Relaxed structures: In3GaPSb3

In In3GaPSb3, every P atom was replaced by N or As. Each began in the structure of In3GaPSb3, and the atoms and the lattice relaxed within its symmetry.

In3GaPSb3 (Pm), relaxed in HSEsol:
{"group": "Pm", "cell": {"a": 7.603, "b": 4.398, "c": 7.645, "beta": 109.62}, "sites": [["Ga", "1a", 0.0222, 0, 0.0101], ["In", "1a", 0.4914, 0, 0.4772], ["In", "1b", 0.4869, 0.5, 0.0117], ["In", "1b", 0.9976, 0.5, 0.4983], ["P", "1a", 0.3619, 0, 0.1192], ["Sb", "1a", 0.8788, 0, 0.6414], ["Sb", "1b", 0.377, 0.5, 0.626], ["Sb", "1b", 0.8841, 0.5, 0.1161]]}

In3GaNSb3 (Pm), relaxed in r2SCAN:
{"group": "Pm", "cell": {"a": 7.302, "b": 4.259, "c": 7.579, "beta": 108.88}, "sites": [["Ga", "1a", 0.0663, 0, 0.0296], ["In", "1a", 0.468, 0, 0.4273], ["In", "1b", 0.0002, 0.5, 0.4923], ["In", "1b", 0.458, 0.5, 0.0356], ["N", "1a", 0.3546, 0, 0.117], ["Sb", "1a", 0.8743, 0, 0.6522], ["Sb", "1b", 0.3939, 0.5, 0.6343], ["Sb", "1b", 0.8846, 0.5, 0.1117]]}

In3GaNSb3 (Pm), relaxed in PBEsol:
{"group": "Pm", "cell": {"a": 7.17, "b": 4.215, "c": 7.59, "beta": 108.24}, "sites": [["Ga", "1a", 0.0617, 0, 0.0275], ["In", "1a", 0.4596, 0, 0.4147], ["In", "1b", 0.0076, 0.5, 0.4997], ["In", "1b", 0.4571, 0.5, 0.0356], ["N", "1a", 0.3533, 0, 0.1093], ["Sb", "1a", 0.8669, 0, 0.6564], ["Sb", "1b", 0.4093, 0.5, 0.6371], ["Sb", "1b", 0.8845, 0.5, 0.1196]]}

In3GaNSb3 (Pm), relaxed in HSEsol:
{"group": "Pm", "cell": {"a": 7.211, "b": 4.203, "c": 7.477, "beta": 108.66}, "sites": [["Ga", "1a", 0.0681, 0, 0.0299], ["In", "1a", 0.4675, 0, 0.4269], ["In", "1b", 0.4609, 0.5, 0.0332], ["In", "1b", 0.9973, 0.5, 0.4939], ["N", "1a", 0.358, 0, 0.1164], ["Sb", "1a", 0.8713, 0, 0.6544], ["Sb", "1b", 0.391, 0.5, 0.6322], ["Sb", "1b", 0.8859, 0.5, 0.1131]]}

In3GaAsSb3 (Pm), relaxed in HSEsol:
{"group": "Pm", "cell": {"a": 7.674, "b": 4.435, "c": 7.698, "beta": 109.58}, "sites": [["As", "1a", 0.3618, 0, 0.1194], ["Ga", "1a", 0.014, 0, 0.0064], ["In", "1a", 0.4947, 0, 0.4845], ["In", "1b", 0.4915, 0.5, 0.0086], ["In", "1b", 0.9986, 0.5, 0.4987], ["Sb", "1a", 0.8793, 0, 0.6399], ["Sb", "1b", 0.3765, 0.5, 0.6258], ["Sb", "1b", 0.8838, 0.5, 0.1167]]}

In3GaAsSb3 (Pm), held on the lattice of In3GaPSb3, relaxed in r2SCAN:
{"group": "Pm", "cell": {"a": 7.686, "b": 4.451, "c": 7.728, "beta": 109.56}, "sites": [["As", "1a", 0.361, 0, 0.1189], ["Ga", "1a", 0.014, 0, 0.0065], ["In", "1a", 0.4944, 0, 0.4836], ["In", "1b", 0.4913, 0.5, 0.0089], ["In", "1b", 0.9984, 0.5, 0.4986], ["Sb", "1a", 0.8796, 0, 0.6408], ["Sb", "1b", 0.3771, 0.5, 0.6261], ["Sb", "1b", 0.8843, 0.5, 0.1165]]}

In3GaAsSb3 (Pm), held on the lattice of In3GaPSb3, relaxed in PBEsol:
{"group": "Pm", "cell": {"a": 7.644, "b": 4.43, "c": 7.686, "beta": 109.52}, "sites": [["As", "1a", 0.3614, 0, 0.1186], ["Ga", "1a", 0.014, 0, 0.007], ["In", "1a", 0.4944, 0, 0.4833], ["In", "1b", 0.4916, 0.5, 0.0091], ["In", "1b", 0.9979, 0.5, 0.4984], ["Sb", "1a", 0.8795, 0, 0.6412], ["Sb", "1b", 0.3771, 0.5, 0.6261], ["Sb", "1b", 0.8841, 0.5, 0.1163]]}

In3GaAsSb3 (Pm), held on the lattice of In3GaPSb3, relaxed in HSEsol:
{"group": "Pm", "cell": {"a": 7.602, "b": 4.4, "c": 7.642, "beta": 109.59}, "sites": [["As", "1a", 0.3618, 0, 0.119], ["Ga", "1a", 0.0139, 0, 0.0066], ["In", "1a", 0.4944, 0, 0.4838], ["In", "1b", 0.4916, 0.5, 0.0089], ["In", "1b", 0.9981, 0.5, 0.4985], ["Sb", "1a", 0.8793, 0, 0.6405], ["Sb", "1b", 0.377, 0.5, 0.6261], ["Sb", "1b", 0.8839, 0.5, 0.1165]]}
